Relaxed structures: Ti2CoNi3Si6

One point defect at a time was put into Ti2CoNi3Si6: Ni-on-Si antisite (next to 2 Co, 2 Ni, 4 Si and 2 Ti); Ni vacancy (site 1 of 2). The perfect cell has 24 atoms. Its lattice was held, and the atoms relaxed.

A neutral Ni-on-Si antisite (next to 2 Co, 2 Ni, 4 Si and 2 Ti) in Ti2CoNi3Si6 (Amm2), 24-atom cell, relaxed in PBEsol (VASP):
24
Lattice="7.6655 0 0 0 0 -7.699 -3.8328 5.523 -3.8495" pbc="T T T"
Ti -1.812 4.082 -9.75
Ti 1.812 4.082 -9.75
Si 3.833 4.184 -7.767
Co 1.896 0.048 -7.689
Co 5.769 0.048 -7.689
Si 3.833 1.287 -7.723
Si 0 4.143 -7.682
Si 0 1.292 -7.624
Ti 1.94 1.456 -5.79
Ti 5.726 1.456 -5.79
Ni 0 2.777 -5.824
Ni 3.833 2.886 -5.825
Si -1.861 4.185 -5.689
Si 1.861 4.185 -5.689
Si 3.833 1.386 -3.861
Ni 0 4.063 -3.865
Si 3.833 4.205 -3.868
Ni 1.921 0.004 -3.809
Ni 5.744 0.004 -3.809
Si 0 1.471 -3.814
Ni 3.833 2.726 -1.97
Si 1.953 1.347 -1.905
Si 5.712 1.347 -1.905
Ni 0 2.567 -1.794

A neutral Ni vacancy (site 1 of 2) in Ti2CoNi3Si6 (Amm2), 24-atom cell, relaxed in PBEsol (VASP):
23
Lattice="7.6655 0 0 0 0 -7.699 -3.8328 5.523 -3.8495" pbc="T T T"
Ti -1.89 4.128 -9.647
Ti 1.89 4.128 -9.647
Si 0 1.235 -7.829
Si 3.833 4.131 -7.719
Si 3.833 1.332 -7.594
Si 0 4.007 -7.591
Ni -1.884 5.514 -7.647
Ni 1.884 5.514 -7.647
Ti 1.633 1.578 -5.821
Ti 6.032 1.578 -5.821
Ni 3.833 2.831 -5.782
Si -1.909 4.177 -5.745
Si 1.909 4.177 -5.745
Si 3.833 1.36 -3.965
Si 0 4.146 -3.879
Co -1.894 5.519 -3.872
Co 1.894 5.519 -3.872
Si 0 1.279 -3.757
Si 3.833 4.158 -3.837
Si 1.962 1.383 -1.904
Si 5.704 1.383 -1.904
Ni 0 2.694 -1.937
Ni 3.833 2.72 -1.942
